Crystal record: Ca2CrO3F (P4/nmm)

The starting structure is that of Sr2FeO3F (P4/nmm), with Fe replaced by Cr, and Sr replaced by Ca.

Method
VASP relaxed the atoms and the lattice in PBE+U, with PBE PAW potentials (O, F, Ca_pv, Cr_pv), a 520 eV cutoff, Gaussian smearing of 0.05 eV, U = 3.7 eV on Cr d and 4×4×2 k-points along the computed cell's own vectors. r2SCAN was run once at that geometry, with no U, from the same starting spins. Its potential for Cr has the 3p shell in the core. The spins are collinear and spin–orbit coupling is left out, so no moment has an orbital part. An atom's moment is the part within a sphere round it, so the atoms' moments needn't add up to the cell's. In a test, such moments on V to Ni lay typically 0.2 to 0.4 μB from measured ordered moments. In a test, a search of spin orders like the one below ended with antiparallel spins for three in four known antiferromagnets, and with parallel ones for seven in eight ferromagnets.

Computing times, on virtual CPUs of a shared server
Method | k-points | Work | Runs | Total CPU time
PBE+U (VASP) | 4×4×2 | 1 cell of 28 atoms, relaxed | 8 | 6.8 h
r2SCAN (VASP) | 4×4×2 | 1 cell of 28 atoms, fixed geometry | 1 | 2 h
A total includes any relaxation, mostly from another method's geometry, and further runs for band edges, spin states, other properties or references, whose cells and meshes can differ.

The PBE+U formation energy is against the pure elements, each relaxed by the same method but with no U on Cr. It includes the fitted corrections of Wang et al. (2021) that the Materials Project uses: −0.687 eV for each O, −0.462 eV for each F and −1.999 eV for each Cr. In a test on known compounds, such values lay typically 0.05 eV per atom from measured enthalpies, and over 0.18 in one case of ten. It doesn't show whether the crystal is stable against other compounds.

Structure
The crystal is tetragonal (P4/nmm). Its 28-atom cell in POSCAR format:
Ca2CrO3F
1.0
-3.8834 -3.8834 0
-3.8834 3.8834 0
0 0 -11.9899
O F Ca Cr
12 4 8 4
Direct
0 0 0.7397
0 0 0.2603
0.5 0 0.7397
0.5 0 0.2603
0.75 0.75 0.9188
0.75 0.25 0.0812
0.5 0.5 0.7397
0.5 0.5 0.2603
0 0.5 0.7397
0 0.5 0.2603
0.25 0.25 0.9188
0.25 0.75 0.0812
0.75 0.75 0.5657
0.75 0.25 0.4343
0.25 0.25 0.5657
0.25 0.75 0.4343
0.75 0.25 0.8972
0.75 0.75 0.1028
0.75 0.25 0.6259
0.75 0.75 0.3741
0.25 0.75 0.8972
0.25 0.25 0.1028
0.25 0.75 0.6259
0.25 0.25 0.3741
0.75 0.75 0.758
0.75 0.25 0.242
0.25 0.25 0.758
0.25 0.75 0.242

Spin moments in μB, in the same order of atoms:
PBE+U: 0.00 0.00 0.00 0.00 −0.01 −0.01 0.00 0.00 0.00 0.00 0.01 0.01 0.00 0.00 0.00 0.00 0.00 0.00 0.00 0.00 0.00 0.00 0.00 0.00 2.83 2.83 −2.83 −2.83
r2SCAN: 0.00 0.00 0.00 0.00 0.01 0.01 0.00 0.00 0.00 0.00 −0.01 −0.01 0.00 0.00 0.00 0.00 0.00 0.00 0.00 0.00 0.00 0.00 0.00 0.00 2.73 2.73 −2.73 −2.73

Results
Net spin moment of the 28-atom cell: PBE+U gives 0.00 μB, r2SCAN gives 0.00 μB
Formation energy: PBE+U gives −3.113 eV/atom
Volume: PBE+U gives 12.92 Å³ per atom

In PBE+U the state given has antiparallel spins that cancel, and a gap at the computed k-points. Its spins started with sizes of 4 μB on Cr. The cell was doubled to hold this order. The crystal was first relaxed from a start with parallel spins, and two other patterns of signs were then tried at that geometry. The lower lay 11 meV per atom of Cr below the first state, so it was relaxed in its turn and is the one given. The first had parallel spins, with a net moment of 12.00 μB for this cell. An order that wasn't tried may lie lower. The relaxation kept the symmetry of the atoms and their starting spins. Any distortions of under 0.02 Å were then averaged out.